Relaxed structures: Ti3In2

In Ti3In2, every Ti atom was replaced by Zr or Hf. Each began in the structure of Ti3In2, and the atoms and the lattice relaxed within its symmetry.

Ti3In2 (R-3m), spin-polarized, relaxed in r2SCAN (VASP):
{"group": "R-3m", "cell": {"a": 4.683, "c": 14.983}, "sites": [["In", "6c", 0, 0, 0.4028], ["Ti", "3a", 0, 0, 0], ["Ti", "6c", 0, 0, 0.1954]]}

Zr3In2 (R-3m), unstable to distortion according to a learned potential, relaxed in PBEsol (VASP):
{"group": "R-3m", "cell": {"a": 4.954, "c": 15.368}, "sites": [["In", "6c", 0, 0, 0.4064], ["Zr", "3a", 0, 0, 0], ["Zr", "6c", 0, 0, 0.2045]]}

Hf3In2 (R-3m), unstable to distortion according to a learned potential, relaxed in PBEsol (VASP):
{"group": "R-3m", "cell": {"a": 4.9, "c": 15.213}, "sites": [["Hf", "3a", 0, 0, 0], ["Hf", "6c", 0, 0, 0.203], ["In", "6c", 0, 0, 0.4053]]}

Zr3In2 (R-3m), held on the lattice of Ti3In2, relaxed in r2SCAN (VASP):
{"group": "R-3m", "cell": {"a": 4.683, "c": 14.982}, "sites": [["In", "6c", 0, 0, 0.4058], ["Zr", "3a", 0, 0, 0], ["Zr", "6c", 0, 0, 0.204]]}

Zr3In2 (R-3m), held on the lattice of Ti3In2, relaxed in PBEsol (VASP):
{"group": "R-3m", "cell": {"a": 4.65, "c": 14.634}, "sites": [["In", "6c", 0, 0, 0.4053], ["Zr", "3a", 0, 0, 0], ["Zr", "6c", 0, 0, 0.2032]]}
